Relaxed structures: Co4HfZrSi4

Biaxial strain was applied to Co4HfZrSi4 in the (100) plane. Positive strain is tensile. Indices refer to the conventional cell of the ordered crystal (C2/m). On the tetragonal axes of the simpler crystal in which Zr and Hf aren't told apart, (100) is of the type {001}. The atoms and the rest of the lattice relaxed, so that the only stress is the imposed one.

Co4HfZrSi4 (C2/m), -1% biaxial strain in the (100) plane, relaxed in PBE (VASP):
{"group": "C2/m", "cell": {"a": 10.389, "b": 3.697, "c": 7.396, "beta": 110.85}, "sites": [["Co", "4i", 0.2494, 0.5, 0.1243], ["Co", "4i", 0.2496, 0, 0.3744], ["Hf", "2a", 0, 0, 0], ["Si", "4i", 0.1207, 0.5, 0.8104], ["Si", "4i", 0.1209, 0.5, 0.3104], ["Zr", "2c", 0, 0, 0.5]]}

Co4HfZrSi4 (C2/m), +1% biaxial strain in the (100) plane, relaxed in PBE (VASP):
{"group": "C2/m", "cell": {"a": 10.277, "b": 3.772, "c": 7.545, "beta": 111.53}, "sites": [["Co", "4i", 0.2493, 0.5, 0.1242], ["Co", "4i", 0.2494, 0, 0.3743], ["Hf", "2a", 0, 0, 0], ["Si", "4i", 0.1222, 0.5, 0.8111], ["Si", "4i", 0.1224, 0.5, 0.3112], ["Zr", "2c", 0, 0, 0.5]]}

Co4HfZrSi4 (C2/m), +2% biaxial strain in the (100) plane, relaxed in PBE (VASP):
{"group": "C2/m", "cell": {"a": 10.217, "b": 3.809, "c": 7.62, "beta": 111.89}, "sites": [["Co", "4i", 0.2492, 0.5, 0.1241], ["Co", "4i", 0.2493, 0, 0.3742], ["Hf", "2a", 0, 0, 0], ["Si", "4i", 0.1231, 0.5, 0.8115], ["Si", "4i", 0.1233, 0.5, 0.3117], ["Zr", "2c", 0, 0, 0.5]]}

Co4HfZrSi4 (C2/m), +2% biaxial strain in the (100) plane, other dimensions held, relaxed in PBE (VASP):
{"group": "C2/m", "cell": {"a": 10.361, "b": 3.809, "c": 7.62, "beta": 111.57}, "sites": [["Co", "4i", 0.2492, 0.5, 0.1241], ["Co", "4i", 0.2493, 0, 0.3742], ["Hf", "2a", 0, 0, 0], ["Si", "4i", 0.1227, 0.5, 0.8113], ["Si", "4i", 0.1229, 0.5, 0.3114], ["Zr", "2c", 0, 0, 0.5]]}
